Relaxed structures from a DFT study of Se on O's site in ZnInGaO4 (R3m)

They can include metastable forms and reference structures, such as a clean host or a free molecule. Learned potentials proposed many of the starting structures, and made any amorphous part.

A periodic cell (Ga9In9O35SeZn9, charge +3, atomic moments summing to 0.8 μB), relaxed in r2SCAN:
63
Lattice="-4.966 -8.6013 0 4.966 -8.6013 0 -1.6553 -4.7785 8.5883" pbc="T T T"
Zn 1.657 -8.59 0.041
Zn -1.697 -14.305 0.056
Zn -3.318 -6.661 0.201
O -0.148 -15.497 0.578
O -1.774 -12.377 0.555
O 0.007 -9.567 0.567
O 3.265 -9.648 0.578
O -3.29 -9.515 0.57
O -1.524 -6.788 0.592
O 1.624 -6.688 0.566
O 0.019 -3.803 0.578
O 0.131 -11.562 2.31
O -1.657 -14.301 2.446
O 1.662 -14.298 2.356
O 3.204 -11.567 2.41
Ga -0.048 -15.288 2.534
Ga -1.641 -12.399 2.51
Ga -3.286 -9.556 2.529
Ga 0.033 -9.595 2.539
Ga 3.275 -9.615 2.539
O 1.665 -8.6 2.52
Ga 1.656 -6.671 2.517
O -0.019 -17.224 2.636
O -3.314 -11.459 2.581
O -1.622 -8.608 2.569
Ga -1.596 -6.69 2.586
O 0.013 -5.681 2.579
Ga -0.011 -3.789 2.554
Ga 1.649 -12.481 2.872
O 0.049 -15.139 4.431
O -1.538 -12.366 4.44
O -1.652 -18.217 4.494
O -3.27 -15.252 4.465
O 0.024 -9.631 4.472
O -3.289 -9.549 4.481
O -1.685 -6.609 4.487
O -5.002 -12.266 4.551
O 1.654 -12.406 4.677
In 0.027 -17.083 5.25
In -3.214 -11.438 5.434
In -1.631 -14.253 5.5
In -1.628 -8.57 5.495
In 1.644 -8.582 5.481
In 0.017 -5.678 5.496
In 1.671 -14.305 5.69
In 0 -11.427 5.721
In 3.292 -11.413 5.686
O -1.628 -16.195 6.519
O -3.299 -7.629 6.532
O -3.305 -13.291 6.57
O -1.694 -10.459 6.62
O 0.014 -7.595 6.559
O -0.024 -13.368 6.674
O 1.678 -10.422 6.685
O -1.584 -4.731 6.661
O -4.979 -10.183 6.808
Se -0.219 -17.713 8.291
Zn -2.051 -16.058 8.425
Zn -3.237 -13.451 8.516
Zn -3.205 -7.659 8.501
Zn -0.072 -7.61 8.513
Zn -1.629 -10.471 8.573
Zn -1.736 -4.976 8.578

A periodic cell (Ga9In9O35SeZn9, charge +6), relaxed in r2SCAN:
63
Lattice="-4.966 -8.6013 0 4.966 -8.6013 0 -1.6553 -4.7785 8.5883" pbc="T T T"
Zn 1.65 -8.494 0.012
Zn 3.158 -5.592 0.012
Se 1.643 -14.014 0.098
Zn -1.471 -2.736 0.066
Zn -1.451 -8.74 0.162
Zn 4.817 -8.696 0.205
O 0.322 -15.08 0.35
O -1.949 -6.454 0.397
O -3.285 -9.452 0.499
O -1.741 -12.31 0.567
O 0.141 -9.573 0.626
O 3.195 -9.527 0.631
O 1.555 -6.623 0.57
O 0.066 -3.775 0.594
O -1.585 -14.34 2.293
O 0.118 -11.521 2.32
O -0.012 -17.068 2.352
O 1.64 -14.187 2.361
O 3.206 -11.501 2.355
O -1.622 -8.479 2.358
Ga -1.627 -12.395 2.499
Ga -3.302 -9.461 2.527
Ga 1.658 -6.645 2.514
Ga -0.008 -3.773 2.542
Ga 0.059 -9.55 2.582
Ga 3.272 -9.512 2.584
O 1.664 -8.54 2.636
O -0.069 -5.703 2.571
Ga -0.002 -15.212 2.711
O -3.306 -11.384 2.654
Ga -1.691 -6.625 2.684
Ga 1.646 -12.361 2.889
O -1.541 -12.461 4.417
O -1.563 -18.166 4.504
O -3.225 -15.188 4.457
O -5.037 -12.325 4.532
O -0.05 -9.591 4.473
O -3.349 -9.417 4.474
O 0.048 -15.219 4.554
O -1.798 -6.633 4.556
O 1.647 -12.444 4.689
In -3.202 -11.432 5.224
In -0.005 -5.753 5.343
In 1.64 -8.558 5.484
In 0.007 -17.116 5.573
In -1.64 -14.293 5.612
In 3.227 -11.39 5.602
In -1.667 -8.57 5.613
In -0.031 -11.421 5.686
In 1.633 -14.324 5.792
O -0.001 -7.565 6.529
O -1.648 -16.25 6.638
O -1.761 -10.501 6.575
O -3.325 -13.268 6.658
O -0.04 -13.339 6.677
O 1.645 -10.421 6.661
O -3.359 -7.665 6.76
O -1.59 -4.681 6.767
O -4.956 -10.523 6.908
Zn -4.898 -12.579 7.499
Zn -1.876 -16.111 8.529
Zn -1.642 -10.396 8.505
Zn -0.022 -7.557 8.473

A periodic cell (Ga9In9O35SeZn9, charge +5, atomic moments summing to 0.8 μB), relaxed in r2SCAN:
63
Lattice="-4.966 -8.6013 0 4.966 -8.6013 0 -1.6553 -4.7785 8.5883" pbc="T T T"
Se 2.913 -11.92 0.031
Zn 1.632 -8.641 0.044
Zn -3.275 -5.846 0.023
Zn 3.232 -5.764 0.007
Zn -3.045 -11.515 0.104
Zn -0.007 -16.93 0.219
O -0.381 -3.754 0.367
O -3.39 -9.597 0.513
O 3.414 -9.646 0.477
O -0.021 -15.106 0.622
O -1.564 -12.512 0.623
O -0.072 -9.557 0.559
O -1.683 -6.774 0.6
O 1.611 -6.695 0.568
O -3.418 -11.563 2.336
O 3.168 -11.591 2.346
O -0.042 -17.176 2.441
O 1.648 -14.228 2.423
O 0.086 -11.545 2.366
O 1.656 -8.65 2.399
Ga -3.37 -9.599 2.522
Ga -0.012 -9.597 2.514
Ga 3.282 -9.598 2.511
Ga 1.62 -6.725 2.526
O -0.054 -5.715 2.501
Ga -0.029 -15.239 2.589
O -1.705 -14.37 2.626
Ga -1.652 -12.472 2.585
O -1.705 -8.656 2.599
Ga -1.702 -6.723 2.557
Ga -0.087 -3.853 2.668
Ga 1.596 -12.437 2.908
O 3.262 -9.678 4.427
O 0.033 -15.341 4.521
O -5.082 -12.394 4.545
O -1.672 -12.379 4.484
O -3.409 -9.621 4.468
O 0.022 -9.642 4.458
O 1.572 -6.785 4.485
O -1.782 -6.715 4.536
O 1.638 -12.417 4.71
In -0.106 -17.283 5.45
In -1.669 -8.712 5.351
In -1.71 -14.356 5.511
In 1.624 -8.66 5.525
In -0.031 -5.749 5.468
In 1.549 -14.329 5.614
In -3.358 -11.496 5.606
In -0.074 -11.485 5.717
In 3.278 -11.468 5.739
O -1.675 -16.305 6.599
O -3.372 -13.426 6.57
O -1.736 -10.477 6.624
O -0.088 -13.441 6.665
O -5.001 -10.483 6.684
O 1.603 -10.482 6.661
O -0.213 -7.634 6.726
O -1.703 -4.907 6.753
O -3.376 -7.758 6.869
Zn -1.671 -6.649 7.75
Zn -1.871 -16.117 8.493
Zn -3.358 -13.407 8.523
Zn -1.705 -10.649 8.566

A periodic cell (Ga9In9O35SeZn9), relaxed in r2SCAN:
63
Lattice="-4.966 -8.6013 0 4.966 -8.6013 0 -1.6553 -4.7785 8.5883" pbc="T T T"
Zn -4.962 -8.606 0.021
Zn 0.002 -5.738 0.012
O 0.012 -15.198 0.503
O -1.632 -12.397 0.545
O -3.239 -9.599 0.51
O -0.01 -9.593 0.542
O 3.24 -9.61 0.501
O 1.626 -12.411 0.553
O -1.668 -6.681 0.555
O 1.649 -6.687 0.591
O -0.009 -3.819 0.553
Ga 0.01 -14.975 2.48
O -1.703 -14.273 2.485
O 1.718 -14.273 2.502
Ga -1.64 -12.413 2.529
Ga 1.649 -12.42 2.547
O -3.289 -11.553 2.483
O 3.289 -11.554 2.486
O 0.009 -11.472 2.536
Ga -3.037 -9.714 2.484
Ga 3.042 -9.724 2.485
Ga -0.001 -9.575 2.529
O -1.57 -8.576 2.473
O 1.578 -8.59 2.483
Ga -1.647 -6.679 2.532
Ga 1.648 -6.685 2.544
O -0.001 -5.734 2.52
Ga -0.004 -3.836 2.531
Se -0.003 -17.203 2.692
O -3.301 -15.297 4.474
O 0.007 -15.083 4.501
O -4.971 -12.417 4.479
O -1.643 -12.417 4.479
O 1.657 -12.421 4.504
O -3.116 -9.666 4.485
O 3.131 -9.671 4.496
O -0.001 -9.57 4.479
O -1.662 -6.692 4.481
In 0.002 -17.202 5.43
In 0 -5.733 5.528
In -1.655 -14.312 5.571
In 1.656 -14.316 5.599
In -3.289 -11.479 5.569
In -0.004 -11.466 5.556
In 3.295 -11.477 5.604
In -1.635 -8.614 5.575
In 1.637 -8.612 5.568
O -1.63 -16.262 6.554
O -3.32 -13.379 6.599
O -0.012 -13.341 6.646
O -4.953 -10.472 6.561
O 1.618 -10.518 6.647
O -3.337 -7.674 6.566
O -0.001 -7.637 6.599
O -1.641 -4.785 6.647
O -1.635 -10.524 6.657
Zn -1.649 -16.251 8.513
Zn -4.938 -10.471 8.52
Zn -3.333 -7.691 8.528
Zn -3.285 -13.362 8.557
Zn -0.038 -13.36 8.582
Zn 1.616 -10.489 8.583
Zn -0.002 -7.677 8.554

A periodic cell (Ga9In9O35SeZn9, charge +2), relaxed in r2SCAN:
63
Lattice="-4.966 -8.6013 0 4.966 -8.6013 0 -1.6553 -4.7785 8.5883" pbc="T T T"
Zn -0.034 -11.436 0.003
Zn -1.671 -8.619 0.013
Zn 0.012 -5.745 0.026
O -0.019 -15.151 0.09
Zn -1.605 -2.806 0.065
O 1.649 -12.393 0.525
O 0.022 -9.543 0.543
O -1.685 -12.388 0.562
O -1.658 -6.702 0.583
O 1.685 -6.731 0.559
O 0.022 -3.825 0.584
O -3.401 -9.502 0.67
O 3.38 -9.474 0.661
Ga -0.016 -14.682 1.818
O -1.651 -14.232 2.504
O 1.64 -14.233 2.494
Ga 1.671 -12.36 2.548
O -0.003 -11.466 2.5
O 3.313 -11.473 2.482
Ga 0.001 -9.558 2.526
O -1.599 -8.605 2.473
Ga -1.659 -6.695 2.522
Ga 1.675 -6.692 2.51
O 0.012 -5.758 2.503
Ga 0.005 -3.847 2.548
Ga -1.679 -12.362 2.556
O -3.31 -11.469 2.557
Ga -3.137 -9.618 2.635
Ga 3.153 -9.618 2.62
O 1.606 -8.603 2.568
Se 0.011 -16.688 2.896
O 0.008 -15.732 4.442
O -1.69 -6.742 4.445
O -3.266 -15.3 4.452
O -4.974 -12.464 4.473
O -1.64 -12.488 4.499
O 1.649 -12.465 4.481
O -0.039 -9.586 4.476
O -1.651 -18.243 4.55
O -3.267 -9.616 4.565
In 1.678 -14.399 5.502
In -3.278 -11.548 5.548
In -0.018 -11.515 5.524
In 1.635 -8.627 5.5
In 0.001 -5.772 5.502
In -1.697 -14.388 5.597
In 3.293 -11.533 5.59
In -1.642 -8.649 5.624
In 0.011 -17.329 5.864
O 0.018 -13.53 6.545
O 1.594 -10.533 6.527
O -1.684 -16.282 6.627
O -3.341 -13.436 6.638
O -4.92 -10.653 6.602
O 0.005 -7.643 6.612
O -1.66 -4.852 6.567
O -1.639 -10.579 6.658
O -3.294 -7.641 6.678
Zn 1.438 -10.377 8.405
Zn 0.022 -13.412 8.541
Zn -4.765 -10.422 8.484
Zn -1.652 -4.757 8.475
Zn -4.998 -16.183 8.583

A periodic cell (Ga9In9O35SeZn9, charge +1, atomic moments summing to 0.8 μB), relaxed in r2SCAN:
63
Lattice="-4.966 -8.6013 0 4.966 -8.6013 0 -1.6553 -4.7785 8.5883" pbc="T T T"
Zn 0.001 -5.729 0
O 0.003 -15.202 0.512
O -1.642 -12.402 0.546
O 1.639 -12.409 0.544
O -3.238 -9.593 0.52
O -0.008 -9.573 0.545
O 3.244 -9.595 0.513
O -1.66 -6.687 0.566
O 1.657 -6.687 0.568
O 0 -3.813 0.566
Se -0.005 -17.192 2.462
Ga 0.006 -14.942 2.525
O -1.701 -14.267 2.498
O 1.713 -14.268 2.502
Ga -1.641 -12.407 2.523
Ga 1.648 -12.412 2.533
O -3.286 -11.54 2.515
O 0.009 -11.468 2.513
O 3.288 -11.543 2.502
Ga -3.015 -9.72 2.521
Ga 3.017 -9.729 2.53
Ga 0 -9.57 2.523
O -1.573 -8.579 2.513
O 1.58 -8.587 2.496
Ga -1.64 -6.675 2.532
Ga 1.648 -6.679 2.527
O 0.005 -5.731 2.515
Ga 0 -3.836 2.533
O -1.708 -18.191 4.486
O -3.295 -15.296 4.461
O 0.006 -15.222 4.483
O -4.974 -12.412 4.476
O -1.638 -12.411 4.479
O 1.651 -12.417 4.495
O -3.256 -9.584 4.481
O 0.001 -9.571 4.478
O -1.666 -6.683 4.475
In 0.007 -5.734 5.52
In 0.001 -17.197 5.576
In -1.664 -14.321 5.557
In 1.661 -14.323 5.574
In -3.301 -11.475 5.558
In -0.003 -11.461 5.562
In 3.306 -11.471 5.576
In -1.64 -8.598 5.558
In 1.641 -8.595 5.558
O -1.652 -16.244 6.583
O -3.32 -13.376 6.593
O -0.007 -13.37 6.611
O -4.958 -10.501 6.592
O -1.657 -10.506 6.63
O 1.646 -10.504 6.611
O -3.312 -7.649 6.593
O -0.003 -7.631 6.595
O -1.643 -4.78 6.626
Zn -1.655 -16.243 8.541
Zn -3.279 -13.356 8.545
Zn -4.931 -10.481 8.547
Zn -3.315 -7.682 8.549
Zn -0.001 -7.677 8.546
Zn -1.647 -4.775 8.54
Zn -0.04 -13.358 8.557
Zn 1.619 -10.482 8.556

A periodic cell (Ga9In9O35SeZn9, charge +6), relaxed in r2SCAN:
63
Lattice="-4.966 -8.6013 0 4.966 -8.6013 0 -1.6553 -4.7785 8.5883" pbc="T T T"
Zn -3.267 -5.943 0.008
Zn -1.455 -2.79 0.014
Zn -1.595 -14.447 0.072
Se 0.224 -11.591 0.064
Zn 1.794 -8.583 0.073
Zn -1.58 -8.377 0.183
Zn 1.483 -3.002 0.174
O -1.335 -12.265 0.43
O 0.016 -9.905 0.409
O -3.151 -9.631 0.47
O 0.059 -15.366 0.581
O 3.42 -9.553 0.577
O 1.677 -6.692 0.628
O -1.565 -6.566 0.659
O -0.057 -3.951 0.657
O -3.205 -11.553 2.346
O 1.677 -14.217 2.369
O 0.148 -11.538 2.398
O 3.225 -11.53 2.361
O 1.658 -8.662 2.438
O -1.511 -8.637 2.352
O 0.112 -17.256 2.536
Ga 0.062 -15.316 2.546
O -1.594 -14.295 2.45
Ga -3.198 -9.608 2.522
Ga 3.373 -9.582 2.543
Ga -1.627 -6.675 2.593
Ga 1.71 -6.711 2.57
Ga 0.008 -3.839 2.589
Ga -1.57 -12.435 2.687
Ga 0.064 -9.612 2.702
O 0.052 -5.754 2.791
Ga 1.725 -12.453 2.941
O -3.179 -9.623 4.442
O -1.608 -18.183 4.503
O 0.052 -15.309 4.507
O -1.571 -12.363 4.544
O -4.928 -12.278 4.491
O -1.753 -6.785 4.495
O -3.178 -15.362 4.552
O 0 -9.643 4.556
O 1.693 -12.438 4.741
In -0.039 -5.702 5.217
In 0.118 -17.262 5.394
In -1.544 -14.268 5.471
In 1.665 -8.716 5.484
In -3.263 -11.456 5.616
In -1.639 -8.633 5.624
In 1.69 -14.383 5.757
In 0.038 -11.485 5.791
In 3.374 -11.463 5.755
O -1.505 -4.856 6.6
O -3.231 -13.401 6.673
O -0.004 -13.439 6.726
O -1.647 -10.509 6.669
O 1.71 -10.47 6.726
O -4.908 -10.42 6.698
O -3.357 -7.73 6.702
O 0.065 -7.685 6.683
O -1.786 -16.172 6.916
Zn -3.587 -15.116 7.447
Zn -6.505 -13.43 8.558
Zn -1.571 -10.553 8.577

A periodic cell (Ga9In9O35SeZn9, charge +4), relaxed in r2SCAN:
63
Lattice="-4.966 -8.6013 0 4.966 -8.6013 0 -1.6553 -4.7785 8.5883" pbc="T T T"
Se 1.372 -13.578 0.003
Zn 1.624 -8.538 0.047
Zn 3.167 -5.62 0.038
Zn -1.443 -2.755 0.016
Zn -1.433 -8.897 0.112
Zn -0.03 -0.083 0.135
O 0.264 -14.96 0.353
O -1.602 -6.95 0.537
O 1.562 -6.637 0.548
O -1.771 -12.316 0.579
O 0.16 -9.732 0.607
O -3.265 -9.56 0.552
O 3.275 -9.516 0.566
O 0.038 -3.842 0.572
O 0 -17.039 2.316
O -1.616 -14.337 2.333
O 3.178 -11.486 2.319
O 1.651 -14.165 2.385
O 0.095 -11.558 2.43
Ga -1.648 -12.406 2.5
Ga -3.311 -9.509 2.513
Ga 3.271 -9.492 2.521
O 1.633 -8.548 2.541
Ga -1.677 -6.705 2.487
Ga 1.62 -6.638 2.501
Ga -0.046 -3.799 2.517
Ga 0.028 -15.168 2.635
Ga 0.044 -9.611 2.581
O -1.62 -8.64 2.583
O -0.068 -5.699 2.587
O -3.337 -11.433 2.683
Ga 1.661 -12.383 2.923
O -1.62 -18.134 4.439
O -3.286 -15.175 4.444
O -1.563 -12.439 4.433
O 0.035 -15.161 4.505
O -5.099 -12.278 4.497
O 0.001 -9.608 4.498
O -3.43 -9.429 4.461
O -1.8 -6.609 4.477
O 1.652 -12.403 4.728
In -3.254 -11.427 5.194
In -0.052 -5.682 5.406
In -0.053 -17.051 5.491
In -1.696 -8.552 5.5
In 1.609 -8.522 5.483
In -1.682 -14.259 5.585
In 3.232 -11.336 5.639
In -0.052 -11.402 5.733
In 1.65 -14.295 5.763
O -1.814 -10.468 6.543
O -0.065 -7.559 6.513
O -1.716 -16.171 6.56
O -3.437 -13.222 6.612
O -0.054 -13.337 6.684
O 1.623 -10.378 6.674
O -3.385 -7.624 6.708
O -0.139 -18.902 6.823
O -1.492 -4.59 6.786
Zn -4.672 -12.145 7.752
Zn -1.761 -16.322 8.516
Zn -1.787 -10.528 8.52
Zn -0.048 -7.624 8.45

A periodic cell (Ga9In9O35SeZn9, charge +3, atomic moments summing to 0.8 μB), relaxed in r2SCAN:
63
Lattice="-4.966 -8.6013 0 4.966 -8.6013 0 -1.6553 -4.7785 8.5883" pbc="T T T"
Zn 1.65 -8.553 0.043
Zn -0.027 -5.694 0.001
Zn -1.667 -14.29 0.061
Zn 4.813 -8.799 0.082
O -0.055 -15.443 0.534
O -1.612 -6.801 0.549
O -1.722 -12.343 0.558
O 3.212 -9.663 0.594
O 0.084 -9.627 0.597
O -3.281 -9.475 0.55
O 1.621 -6.658 0.558
O 0.069 -3.779 0.587
O -1.63 -14.288 2.418
O 1.677 -14.19 2.354
O 0.138 -11.523 2.384
Ga 0.016 -15.242 2.471
Ga -1.617 -12.381 2.506
O 3.231 -11.523 2.451
Ga -3.281 -9.515 2.524
Ga -1.641 -6.65 2.521
Ga 1.663 -6.637 2.512
O -0.006 -5.669 2.541
Ga 0.014 -3.769 2.547
O -0.011 -17.196 2.558
O -3.285 -11.42 2.605
Ga 0.053 -9.566 2.569
Ga 3.287 -9.571 2.557
O -1.606 -8.583 2.562
O 1.677 -8.56 2.551
Ga 1.667 -12.417 2.902
O 0.072 -15.123 4.404
O -1.625 -18.16 4.505
O -3.275 -15.184 4.462
O -1.536 -12.355 4.453
O -4.994 -12.246 4.539
O 0.034 -9.584 4.495
O -3.31 -9.484 4.492
O -1.696 -6.564 4.471
O 1.667 -12.372 4.71
In 0.018 -17.026 5.326
In -3.207 -11.406 5.403
In -1.628 -14.232 5.511
In -1.624 -8.52 5.501
In 1.656 -8.519 5.508
In 0.016 -5.64 5.499
In 1.685 -14.272 5.692
In 3.296 -11.36 5.655
In 0 -11.383 5.752
O -1.618 -16.149 6.525
O -3.351 -13.216 6.627
O -1.703 -10.417 6.619
O -3.301 -7.583 6.578
O 0.007 -7.549 6.555
O -0.014 -13.34 6.673
O 1.689 -10.379 6.681
O -1.509 -4.63 6.736
O -4.949 -10.23 6.859
Zn -4.967 -11.889 8.239
Se -0.062 -17.921 8.458
Zn -1.856 -16.176 8.459
Zn -3.174 -7.668 8.53
Zn -0.016 -7.585 8.51
Zn -3.124 -13.518 8.577

A periodic cell (Ga9In9O35SeZn9, charge +2), relaxed in r2SCAN:
63
Lattice="-4.966 -8.6013 0 4.966 -8.6013 0 -1.6553 -4.7785 8.5883" pbc="T T T"
Zn -1.647 -14.304 0
Zn -4.948 -8.613 0.043
Zn -3.324 -5.921 0.007
Zn -0.006 -5.733 0
Zn -1.504 -2.764 0.005
Se 1.187 -12.157 0.4
O -1.779 -12.373 0.546
O -3.274 -9.58 0.545
O -0.106 -9.478 0.546
O 1.665 -6.696 0.523
O -0.032 -15.321 0.576
O 3.319 -9.516 0.575
O -1.649 -6.69 0.582
O -0.001 -3.832 0.581
O 0.353 -11.671 2.177
O 0.03 -17.22 2.508
Ga 0.03 -15.306 2.531
O -1.629 -14.34 2.507
O 1.71 -14.335 2.491
Ga -1.644 -12.446 2.461
O 3.337 -11.516 2.49
Ga -3.284 -9.572 2.524
Ga 0.025 -9.557 2.462
Ga 3.339 -9.576 2.53
O 1.672 -8.622 2.507
Ga 1.656 -6.69 2.466
O 0 -5.733 2.479
O -3.288 -11.477 2.569
O -1.636 -8.616 2.568
Ga -1.616 -6.723 2.561
Ga 0.048 -3.839 2.56
Ga 1.88 -12.554 2.946
O -3.337 -15.275 4.39
O -1.496 -12.352 4.374
O 0.018 -9.73 4.375
O -1.621 -18.237 4.458
O 0.084 -15.282 4.458
O -4.977 -12.415 4.507
O -3.311 -9.557 4.473
O -1.667 -6.685 4.507
O 1.691 -12.445 4.717
In -1.629 -14.305 5.355
In 1.645 -8.638 5.354
In 0.001 -17.203 5.49
In -3.273 -11.458 5.48
In -1.645 -8.639 5.481
In 0.018 -5.743 5.525
In 1.672 -14.389 5.705
In 0.016 -11.476 5.727
In 3.365 -11.456 5.706
O -1.737 -16.197 6.389
O -3.255 -13.379 6.538
O 0.028 -7.693 6.538
O -0.045 -13.432 6.634
O -1.663 -10.507 6.616
O 1.678 -10.444 6.635
O -4.912 -10.477 6.656
O -3.313 -7.709 6.655
O -1.598 -4.811 6.674
Zn -2.373 -15.834 8.138
Zn -3.383 -13.28 8.498
Zn -0.126 -7.636 8.498
Zn -0.024 -13.404 8.587

A periodic cell (Ga9In9O35SeZn9, charge +1, atomic moments summing to 0.8 μB), relaxed in r2SCAN:
63
Lattice="-4.966 -8.6013 0 4.966 -8.6013 0 -1.6553 -4.7785 8.5883" pbc="T T T"
Zn 1.649 -8.602 0.009
Zn -0.022 -5.731 0.026
Zn 3.295 -5.746 0.008
Se 1.611 -12.376 0.3
O -0.049 -15.338 0.596
O -1.732 -12.428 0.574
O -3.319 -9.558 0.569
O -0.048 -9.492 0.577
O 3.329 -9.49 0.595
O -1.688 -6.699 0.581
O 1.639 -6.691 0.551
O -0.011 -3.801 0.578
O -0.013 -5.729 2.45
O 0.004 -17.207 2.547
O -1.663 -14.325 2.513
O -3.321 -11.467 2.528
O -0.03 -11.457 2.52
O -1.666 -8.598 2.535
O 1.64 -8.61 2.512
Ga 1.641 -6.689 2.521
Ga -0.014 -15.3 2.566
O 1.64 -14.344 2.618
Ga -1.671 -12.419 2.565
O 3.313 -11.453 2.618
Ga -3.32 -9.555 2.555
Ga -0.016 -9.552 2.565
Ga 3.309 -9.545 2.567
Ga -1.665 -6.684 2.563
Ga -0.013 -3.822 2.565
Ga 1.638 -12.415 2.711
O -1.667 -18.132 4.508
O -3.341 -15.28 4.463
O -0.033 -15.302 4.507
O -4.963 -12.463 4.488
O -1.643 -12.411 4.503
O -3.319 -9.561 4.493
O -0.007 -9.586 4.503
O -1.626 -6.677 4.487
O 1.601 -12.397 4.574
In -1.673 -14.314 5.513
In 1.646 -14.33 5.516
In -3.309 -11.475 5.516
In 3.297 -11.47 5.52
In -1.653 -8.608 5.507
In 1.626 -8.605 5.514
In -0.008 -17.204 5.561
In -0.01 -5.734 5.575
In -0.029 -11.46 5.669
O -4.976 -10.575 6.538
O -3.264 -7.613 6.535
O -1.735 -16.205 6.571
O -3.318 -13.377 6.625
O -0.018 -13.406 6.638
O -1.694 -10.493 6.647
O 1.661 -10.492 6.638
O -0.011 -7.65 6.626
O -1.671 -4.775 6.62
Zn -2.082 -16.004 8.448
Zn -5.023 -10.856 8.449
Zn -3.01 -7.41 8.433
Zn -3.352 -13.35 8.58
Zn -0.043 -7.635 8.583
Zn -1.65 -4.778 8.573

A periodic cell (Ga9In9O35SeZn9, charge +3, atomic moments summing to 0.8 μB), relaxed in r2SCAN:
63
Lattice="-4.966 -8.6013 0 4.966 -8.6013 0 -1.6553 -4.7785 8.5883" pbc="T T T"
Zn -1.458 -8.826 0.042
Zn 1.629 -8.555 0.032
Zn -1.671 -14.301 0.06
Zn 4.832 -8.748 0.089
O 0.055 -15.376 0.473
O -3.291 -9.518 0.547
O 1.609 -6.661 0.548
O -1.733 -12.352 0.558
O 0.111 -9.692 0.598
O 3.216 -9.624 0.573
O -1.572 -6.881 0.563
O 0.056 -3.801 0.576
O 1.674 -14.186 2.348
O -1.638 -14.317 2.39
O 0.091 -11.546 2.422
O 3.184 -11.522 2.388
O -0.038 -17.185 2.483
Ga 0.024 -15.24 2.451
Ga -1.65 -12.404 2.5
Ga 3.253 -9.56 2.536
Ga -3.313 -9.531 2.512
Ga -1.655 -6.682 2.501
Ga 1.635 -6.638 2.505
Ga -0.029 -3.784 2.531
O -3.322 -11.44 2.63
Ga 0.03 -9.598 2.57
O -1.629 -8.628 2.568
O 1.638 -8.559 2.551
O -0.032 -5.68 2.554
Ga 1.64 -12.42 2.901
O 0.042 -15.141 4.392
O -1.662 -18.169 4.479
O -3.314 -15.168 4.462
O -1.596 -12.391 4.456
O -5.067 -12.257 4.52
O 0.002 -9.599 4.495
O -3.373 -9.473 4.476
O -1.749 -6.598 4.458
O 1.624 -12.38 4.705
In -0.042 -17.03 5.345
In -3.266 -11.41 5.349
In -1.672 -14.248 5.513
In -1.67 -8.538 5.49
In 1.611 -8.525 5.498
In -0.047 -5.653 5.479
In 1.638 -14.287 5.686
In -0.049 -11.393 5.741
In 3.24 -11.365 5.661
O -1.686 -16.147 6.509
O -0.045 -7.558 6.541
O -1.764 -10.433 6.593
O -3.361 -7.6 6.598
O -0.073 -13.348 6.661
O -3.503 -13.153 6.687
O 1.639 -10.387 6.68
O -1.589 -4.664 6.713
O -5.017 -10.235 6.819
Zn -4.847 -11.98 8.074
Se -0.031 -18.004 8.471
Zn -1.791 -16.268 8.47
Zn -3.156 -7.629 8.533
Zn -0.017 -7.611 8.49
Zn -1.711 -10.495 8.566

A periodic cell (Ga9In9O35SeZn9, charge +5, atomic moments summing to 0.8 μB), relaxed in r2SCAN:
63
Lattice="-4.966 -8.6013 0 4.966 -8.6013 0 -1.6553 -4.7785 8.5883" pbc="T T T"
Zn 1.647 -8.515 0.037
Zn 3.109 -5.608 0.016
Zn -1.437 -2.739 0.034
Se 1.388 -13.76 0.064
Zn -1.458 -8.78 0.179
Zn 4.899 -8.689 0.158
O 0.213 -15.008 0.353
O -3.276 -9.533 0.539
O -1.772 -6.768 0.495
O -1.761 -12.318 0.565
O 0.141 -9.631 0.609
O 3.254 -9.516 0.592
O 1.524 -6.629 0.558
O 0.045 -3.835 0.575
O -0.004 -17.052 2.333
O -1.621 -14.341 2.312
O 1.609 -14.156 2.344
O 0.108 -11.535 2.344
O 3.189 -11.49 2.332
Ga -1.637 -12.408 2.492
Ga -3.307 -9.497 2.517
O -1.618 -8.583 2.487
Ga -1.701 -6.666 2.529
Ga 1.624 -6.64 2.509
Ga -0.031 -3.792 2.521
Ga 0.055 -9.576 2.58
Ga 3.278 -9.5 2.553
O 1.654 -8.544 2.572
O -0.073 -5.701 2.607
Ga -0.007 -15.193 2.674
O -3.319 -11.424 2.677
Ga 1.649 -12.364 2.902
O -1.524 -12.457 4.414
O -1.593 -18.14 4.474
O -3.25 -15.191 4.454
O 0.038 -15.186 4.528
O -5.072 -12.282 4.507
O -0.015 -9.604 4.483
O -3.397 -9.426 4.463
O -1.813 -6.612 4.482
O 1.653 -12.42 4.705
In -3.21 -11.439 5.17
In -0.032 -5.709 5.356
In -0.018 -17.078 5.53
In -1.684 -8.556 5.536
In 1.623 -8.535 5.487
In -1.658 -14.275 5.608
In 3.229 -11.352 5.61
In -0.043 -11.409 5.714
In 1.653 -14.305 5.765
O -1.8 -10.483 6.541
O -0.044 -7.558 6.509
O -1.672 -16.214 6.611
O -3.378 -13.251 6.597
O -0.03 -13.338 6.682
O 1.63 -10.394 6.663
O -3.364 -7.635 6.726
O -1.478 -4.603 6.782
O -5.072 -10.364 6.895
Zn -4.755 -12.321 7.598
Zn -0.048 -7.601 8.45
Zn -1.835 -16.193 8.533
Zn -1.785 -10.508 8.503
